Relaxed structures: BiInS3

Biaxial strain was applied to BiInS3 in the (010) plane. Positive strain is tensile. Indices refer to the conventional cell of the ordered crystal (P21/m). The atoms and the rest of the lattice relaxed, so that the only stress is the imposed one.

BiInS3 (P21/m), -1.6% biaxial strain in the (010) plane, relaxed in r2SCAN (doubtful: two programs disagree under PBEsol):
{"group": "P2_1/m", "cell": {"a": 6.501, "b": 3.931, "c": 9.873, "beta": 90.7}, "sites": [["Bi", "2e", 0.0931, 0.25, 0.6548], ["In", "2e", 0.253, 0.75, 0.9955], ["S", "2e", 0.0849, 0.25, 0.1479], ["S", "2e", 0.2556, 0.75, 0.5059], ["S", "2e", 0.4145, 0.25, 0.8561]]}

BiInS3 (P21/m), -1.6% biaxial strain in the (010) plane, relaxed in PBEsol (doubtful: two programs disagree under PBEsol):
{"group": "P2_1/m", "cell": {"a": 6.446, "b": 3.907, "c": 9.67, "beta": 90.9}, "sites": [["Bi", "2e", 0.0979, 0.75, 0.3471], ["In", "2e", 0.2549, 0.25, 0.0083], ["S", "2e", 0.0816, 0.75, 0.85], ["S", "2e", 0.2588, 0.25, 0.5059], ["S", "2e", 0.4232, 0.75, 0.1487]]}

BiInS3 (P21/m), -0.8% biaxial strain in the (010) plane, relaxed in r2SCAN (doubtful: two programs disagree under PBEsol):
{"group": "P2_1/m", "cell": {"a": 6.553, "b": 3.914, "c": 9.953, "beta": 90.7}, "sites": [["Bi", "2e", 0.0928, 0.25, 0.6553], ["In", "2e", 0.2529, 0.75, 0.9968], ["S", "2e", 0.0839, 0.25, 0.147], ["S", "2e", 0.2528, 0.75, 0.5062], ["S", "2e", 0.4124, 0.25, 0.8574]]}

BiInS3 (P21/m), -0.8% biaxial strain in the (010) plane, relaxed in PBEsol (doubtful: two programs disagree under PBEsol):
{"group": "P2_1/m", "cell": {"a": 6.498, "b": 3.89, "c": 9.749, "beta": 90.9}, "sites": [["Bi", "2e", 0.0977, 0.75, 0.3467], ["In", "2e", 0.2548, 0.25, 0.0066], ["S", "2e", 0.0801, 0.75, 0.8509], ["S", "2e", 0.2558, 0.25, 0.5058], ["S", "2e", 0.4209, 0.75, 0.1472]]}

BiInS3 (P21/m), +0.8% biaxial strain in the (010) plane, relaxed in r2SCAN (doubtful: two programs disagree under PBEsol):
{"group": "P2_1/m", "cell": {"a": 6.659, "b": 3.883, "c": 10.114, "beta": 90.7}, "sites": [["Bi", "2e", 0.0911, 0.25, 0.6563], ["In", "2e", 0.2528, 0.75, 0.9989], ["S", "2e", 0.0827, 0.25, 0.145], ["S", "2e", 0.2471, 0.75, 0.5075], ["S", "2e", 0.4083, 0.25, 0.8599]]}

BiInS3 (P21/m), +0.8% biaxial strain in the (010) plane, relaxed in PBEsol (doubtful: two programs disagree under PBEsol):
{"group": "P2_1/m", "cell": {"a": 6.603, "b": 3.86, "c": 9.906, "beta": 90.9}, "sites": [["Bi", "2e", 0.0957, 0.75, 0.3457], ["In", "2e", 0.2548, 0.25, 0.004], ["S", "2e", 0.0777, 0.75, 0.8529], ["S", "2e", 0.2496, 0.25, 0.5047], ["S", "2e", 0.4166, 0.75, 0.1444]]}

BiInS3 (P21/m), +1.6% biaxial strain in the (010) plane, relaxed in r2SCAN (doubtful: two programs disagree under PBEsol):
{"group": "P2_1/m", "cell": {"a": 6.712, "b": 3.869, "c": 10.194, "beta": 90.7}, "sites": [["Bi", "2e", 0.09, 0.25, 0.6569], ["In", "2e", 0.2526, 0.75, 0.9998], ["S", "2e", 0.0824, 0.25, 0.144], ["S", "2e", 0.2443, 0.75, 0.5083], ["S", "2e", 0.4062, 0.25, 0.8611]]}

BiInS3 (P21/m), +1.6% biaxial strain in the (010) plane, relaxed in PBEsol (doubtful: two programs disagree under PBEsol):
{"group": "P2_1/m", "cell": {"a": 6.655, "b": 3.847, "c": 9.985, "beta": 90.9}, "sites": [["Bi", "2e", 0.0944, 0.75, 0.3452], ["In", "2e", 0.2548, 0.25, 0.0028], ["S", "2e", 0.0768, 0.75, 0.8538], ["S", "2e", 0.2466, 0.25, 0.5038], ["S", "2e", 0.4144, 0.75, 0.143]]}

BiInS3 (P21/m), +1.6% biaxial strain in the (010) plane, other dimensions held, relaxed in r2SCAN (doubtful: two programs disagree under PBEsol):
{"group": "P2_1/m", "cell": {"a": 6.712, "b": 3.898, "c": 10.194, "beta": 90.7}, "sites": [["Bi", "2e", 0.089, 0.25, 0.657], ["In", "2e", 0.2528, 0.75, 0.9997], ["S", "2e", 0.0818, 0.25, 0.1438], ["S", "2e", 0.2431, 0.75, 0.5094], ["S", "2e", 0.406, 0.25, 0.8617]]}

BiInS3 (P21/m), +1.6% biaxial strain in the (010) plane, other dimensions held, relaxed in PBEsol (doubtful: two programs disagree under PBEsol):
{"group": "P2_1/m", "cell": {"a": 6.655, "b": 3.874, "c": 9.985, "beta": 90.9}, "sites": [["Bi", "2e", 0.0934, 0.75, 0.3449], ["In", "2e", 0.255, 0.25, 0.0028], ["S", "2e", 0.0764, 0.75, 0.854], ["S", "2e", 0.2457, 0.25, 0.5025], ["S", "2e", 0.4139, 0.75, 0.1423]]}
